Relaxed structures: LaPdGa

In LaPdGa, every Ga atom was replaced by Al, Si or Sn. Each began in the structure of LaPdGa, and the atoms and the lattice relaxed within its symmetry.

LaPdGa (P-6m2), relaxed in BEEF-vdW (VASP):
{"group": "P-6m2", "cell": {"a": 4.568, "c": 3.901}, "sites": [["Ga", "1f", "2/3", "1/3", 0.5], ["La", "1a", 0, 0, 0], ["Pd", "1d", "1/3", "2/3", 0.5]]}

LaPdGa (P-6m2), relaxed in optB88-vdW (VASP):
{"group": "P-6m2", "cell": {"a": 4.502, "c": 3.928}, "sites": [["Ga", "1f", "2/3", "1/3", 0.5], ["La", "1a", 0, 0, 0], ["Pd", "1d", "1/3", "2/3", 0.5]]}

LaPdGa (P-6m2), relaxed in r2SCAN+SOC (our DFT code):
{"group": "P-6m2", "cell": {"a": 4.47, "c": 3.987}, "sites": [["Ga", "1f", "2/3", "1/3", 0.5], ["La", "1a", 0, 0, 0], ["Pd", "1d", "1/3", "2/3", 0.5]]}

LaPdAl (P-6m2), unstable to distortion according to a learned potential, relaxed in BEEF-vdW (VASP):
{"group": "P-6m2", "cell": {"a": 4.53, "c": 4.045}, "sites": [["Al", "1f", "2/3", "1/3", 0.5], ["La", "1a", 0, 0, 0], ["Pd", "1d", "1/3", "2/3", 0.5]]}

LaPdAl (P-6m2), unstable to distortion according to a learned potential, relaxed in optB88-vdW (VASP):
{"group": "P-6m2", "cell": {"a": 4.476, "c": 4.077}, "sites": [["Al", "1f", "2/3", "1/3", 0.5], ["La", "1a", 0, 0, 0], ["Pd", "1d", "1/3", "2/3", 0.5]]}

LaPdAl (P-6m2), unstable to distortion according to a learned potential, relaxed in r2SCAN+SOC (our DFT code):
{"group": "P-6m2", "cell": {"a": 4.462, "c": 4.117}, "sites": [["Al", "1f", "2/3", "1/3", 0.5], ["La", "1a", 0, 0, 0], ["Pd", "1d", "1/3", "2/3", 0.5]]}

LaPdAl (P-6m2), unstable to distortion according to a learned potential, relaxed in HSE06 (our DFT code):
{"group": "P-6m2", "cell": {"a": 4.485, "c": 4.071}, "sites": [["Al", "1f", "2/3", "1/3", 0.5], ["La", "1a", 0, 0, 0], ["Pd", "1d", "1/3", "2/3", 0.5]]}

LaPdSi (P-6m2), relaxed in PBEsol (our DFT code):
{"group": "P-6m2", "cell": {"a": 4.213, "c": 4.245}, "sites": [["La", "1a", 0, 0, 0], ["Pd", "1d", "1/3", "2/3", 0.5], ["Si", "1f", "2/3", "1/3", 0.5]]}

LaPdSi (P-6m2), relaxed in BEEF-vdW (VASP):
{"group": "P-6m2", "cell": {"a": 4.341, "c": 4.165}, "sites": [["La", "1a", 0, 0, 0], ["Pd", "1d", "1/3", "2/3", 0.5], ["Si", "1f", "2/3", "1/3", 0.5]]}

LaPdSi (P-6m2), relaxed in optB88-vdW (VASP):
{"group": "P-6m2", "cell": {"a": 4.271, "c": 4.283}, "sites": [["La", "1a", 0, 0, 0], ["Pd", "1d", "1/3", "2/3", 0.5], ["Si", "1f", "2/3", "1/3", 0.5]]}

LaPdSi (P-6m2), relaxed in r2SCAN+SOC (our DFT code):
{"group": "P-6m2", "cell": {"a": 4.24, "c": 4.34}, "sites": [["La", "1a", 0, 0, 0], ["Pd", "1d", "1/3", "2/3", 0.5], ["Si", "1f", "2/3", "1/3", 0.5]]}

LaPdSi (P-6m2), relaxed in HSE06 (our DFT code):
{"group": "P-6m2", "cell": {"a": 4.225, "c": 4.361}, "sites": [["La", "1a", 0, 0, 0], ["Pd", "1d", "1/3", "2/3", 0.5], ["Si", "1f", "2/3", "1/3", 0.5]]}

LaPdSn (P-6m2), unstable to distortion according to a learned potential, relaxed in PBEsol (our DFT code):
{"group": "P-6m2", "cell": {"a": 4.702, "c": 3.792}, "sites": [["La", "1a", 0, 0, 0], ["Pd", "1d", "1/3", "2/3", 0.5], ["Sn", "1f", "2/3", "1/3", 0.5]]}

LaPdSn (P-6m2), unstable to distortion according to a learned potential, relaxed in BEEF-vdW (VASP):
{"group": "P-6m2", "cell": {"a": 4.811, "c": 3.856}, "sites": [["La", "1a", 0, 0, 0], ["Pd", "1d", "1/3", "2/3", 0.5], ["Sn", "1f", "2/3", "1/3", 0.5]]}

LaPdSn (P-6m2), unstable to distortion according to a learned potential, relaxed in optB88-vdW (VASP):
{"group": "P-6m2", "cell": {"a": 4.758, "c": 3.858}, "sites": [["La", "1a", 0, 0, 0], ["Pd", "1d", "1/3", "2/3", 0.5], ["Sn", "1f", "2/3", "1/3", 0.5]]}

LaPdSn (P-6m2), unstable to distortion according to a learned potential, relaxed in r2SCAN+SOC (our DFT code):
{"group": "P-6m2", "cell": {"a": 4.733, "c": 3.904}, "sites": [["La", "1a", 0, 0, 0], ["Pd", "1d", "1/3", "2/3", 0.5], ["Sn", "1f", "2/3", "1/3", 0.5]]}

LaPdSn (P-6m2), unstable to distortion according to a learned potential, relaxed in HSE06 (our DFT code):
{"group": "P-6m2", "cell": {"a": 4.737, "c": 3.881}, "sites": [["La", "1a", 0, 0, 0], ["Pd", "1d", "1/3", "2/3", 0.5], ["Sn", "1f", "2/3", "1/3", 0.5]]}

LaPdAl (P-6m2), held on the lattice of LaPdGa, relaxed in r2SCAN (our DFT code):
{"group": "P-6m2", "cell": {"a": 4.471, "c": 3.987}, "sites": [["Al", "1f", "2/3", "1/3", 0.5], ["La", "1a", 0, 0, 0], ["Pd", "1d", "1/3", "2/3", 0.5]]}

LaPdAl (P-6m2), held on the lattice of LaPdGa, relaxed in PBEsol (our DFT code):
{"group": "P-6m2", "cell": {"a": 4.459, "c": 3.835}, "sites": [["Al", "1f", "2/3", "1/3", 0.5], ["La", "1a", 0, 0, 0], ["Pd", "1d", "1/3", "2/3", 0.5]]}

LaPdAl (P-6m2), held on the lattice of LaPdGa, relaxed in BEEF-vdW (VASP):
{"group": "P-6m2", "cell": {"a": 4.568, "c": 3.901}, "sites": [["Al", "1f", "2/3", "1/3", 0.5], ["La", "1a", 0, 0, 0], ["Pd", "1d", "1/3", "2/3", 0.5]]}

LaPdAl (P-6m2), held on the lattice of LaPdGa, relaxed in optB88-vdW (VASP):
{"group": "P-6m2", "cell": {"a": 4.502, "c": 3.928}, "sites": [["Al", "1f", "2/3", "1/3", 0.5], ["La", "1a", 0, 0, 0], ["Pd", "1d", "1/3", "2/3", 0.5]]}

LaPdAl (P-6m2), held on the lattice of LaPdGa, relaxed in r2SCAN+SOC (our DFT code):
{"group": "P-6m2", "cell": {"a": 4.47, "c": 3.986}, "sites": [["Al", "1f", "2/3", "1/3", 0.5], ["La", "1a", 0, 0, 0], ["Pd", "1d", "1/3", "2/3", 0.5]]}

LaPdAl (P-6m2), held on the lattice of LaPdGa, relaxed in HSE06 (our DFT code):
{"group": "P-6m2", "cell": {"a": 4.495, "c": 3.964}, "sites": [["Al", "1f", "2/3", "1/3", 0.5], ["La", "1a", 0, 0, 0], ["Pd", "1d", "1/3", "2/3", 0.5]]}
